Monoclinic CdZnHg2SeTe3 from first principles

This crystal was built from CdHg3SeTe3 (R3m; itself made from CdHg3Te4 by substitution) by replacing 33.3% of the Hg by Zn in an ordered pattern.

Structure relaxed by r2SCAN in our DFT code. Also run on that structure: the hybrid HSE06 (VASP). Relaxed separately: PBEsol (our DFT code).

Computing times, on virtual CPUs of a shared AMD EPYC server
Method | k-points | One run
r2SCAN (our DFT code) | 4×4×4 | 67 s on 1 CPU
r2SCAN (GPAW) | 4×4×4 | not given
PBEsol (our DFT code) | 4×4×4 | 47 s on 1 CPU
r2SCAN+rVV10 (VASP) | 4×4×4 | not given
HSE06 (VASP) | 2×2×2 | not given
HISS (our DFT code) | 3×3×3 | 65 s on 2 CPUs
One run is the wall time to compute the 8-atom cell from scratch, at fixed geometry with those k-points, plus any analysis of its bands, orbitals and charges, which differs between methods. Semilocal runs correct the energies, forces and stresses of HISS (our DFT code) for a coarse k-mesh, and a single run's time leaves them out.

Spin-orbit coupling is left out of the properties listed below, though the crystal holds Hg and Te.

The crystal is monoclinic, Cm (No. 8), with a = 8.989 Å, b = 8.987 Å, c = 6.336 Å, β = 90.3°. Its sites are Se 2a (0.740, 0, 0.245); Cd 2a (0.984, 0, 0.008); Te 2a (0.262, 0, 0.226), 4b (0.001, 0.261, 0.763); Zn 2a (0.518, 0, 0.011); Hg 4b (0.247, 0.248, 0.492).

Property | Method and value
Band gap (eV) | r2SCAN gives 0.32, HSE06 gives 0.75, PBEsol gives 0.04
Formation energy (eV/atom) | r2SCAN gives −0.398, PBEsol gives −0.286
Volume per atom (Å³) | r2SCAN gives 31.99, PBEsol gives 31.16
Bulk modulus (GPa) | PBEsol gives 45
Harmonic-mean electron mass (m_e) | r2SCAN gives 0.034
Harmonic-mean hole mass (m_e) | r2SCAN gives 0.30

In r2SCAN the valence edge is mainly Te p. The hybrid HISS in our DFT code disagrees on the band gap, giving 1.05 eV.

At 0 K, r2SCAN finds no imaginary vibration at the zone centre, though local-orbital optB88-vdW in the program CP2K finds a vibration that is very soft or unstable. Its r2SCAN energy of mixing from CdHg3SeTe3 and CdZn3SeTe3 in the R3m structure is +3 meV/atom.